Crystal record: Hg5SSe3Te (Imm2)

Hg5SSe3Te was derived from Zn5SSe3Te (Imm2; itself made from Zn5Se4Te by substitution) by replacing Zn by Hg.

How was it computed?
The geometry is from PBEsol (Quantum ESPRESSO, 45 Ry cutoff) under symmetry constraints. Single-point runs followed with the hybrid PBE0 (VASP). Values from the machine-learned potential MACE-MPA-0 follow a separate relaxation.

Computing times, on virtual CPUs of a shared server
Method | k-points | One run
PBEsol (Quantum ESPRESSO) | 5×5×5 | 2.7 min on 6 CPUs
LAK (VASP) | 5×5×5 | not given
PBE0 (VASP) | 3×3×3 | not given
MACE-MPA-0 | n/a | under 1 s on 1 CPU
One run is the wall time to compute the 10-atom cell from scratch, at fixed geometry with those k-points, plus any analysis of its bands, orbitals and charges, which differs between methods.

Spin-orbit coupling is left out of the properties listed below, though the crystal holds Hg and Te. The formation energy's elemental references include the S8 molecule.

Where are the atoms?
data_Hg5SSe3Te
_symmetry_space_group_name_H-M 'Imm2'
_symmetry_Int_Tables_number 44
_cell_length_a 4.382
_cell_length_b 4.382
_cell_length_c 30.544
_cell_angle_alpha 90
_cell_angle_beta 90
_cell_angle_gamma 90
loop_
_atom_site_label
_atom_site_fract_x
_atom_site_fract_y
_atom_site_fract_z
S1 0 0.5 0.1453
Hg1 0 0 0.8038
Hg2 0 0 0.1902
Hg3 0 0 0.6008
Hg4 0 0 0.0021
Hg5 0 0 0.4032
Se1 0.5 0 0.0515
Se2 0.5 0 0.4526
Se3 0 0.5 0.3535
Te1 0.5 0 0.247

What is known of its stability?
At 0 K, MACE-MPA-0 finds no imaginary vibration in a supercell of 40 atoms.

What does the calculation predict?
Band gap (eV): PBEsol gives 0.00, PBE0 gives 0.24
Formation energy (eV/atom): PBEsol gives −0.161, MACE-MPA-0 gives −0.187
Volume per atom (Å³): PBEsol gives 29.32, MACE-MPA-0 gives 31.44
Bulk modulus (GPa): MACE-MPA-0 gives 40

It has no band gap in PBEsol.